Relaxed structures: Hf6MnAs2

In Hf6MnAs2, a fraction x of the As atoms was replaced by P. Every composition used one cell of 9 atoms with 2 of these sites, and the atoms and the lattice relaxed.

Hf6MnAs2 (P-62m), spin-polarized, relaxed in PBEsol (Quantum ESPRESSO):
{"group": "P-62m", "cell": {"a": 7.376, "c": 3.501}, "sites": [["As", "2d", "1/3", "2/3", 0.5], ["Hf", "3f", 0, 0.5914, 0], ["Hf", "3g", 0, 0.2478, 0.5], ["Mn", "1a", 0, 0, 0]]}
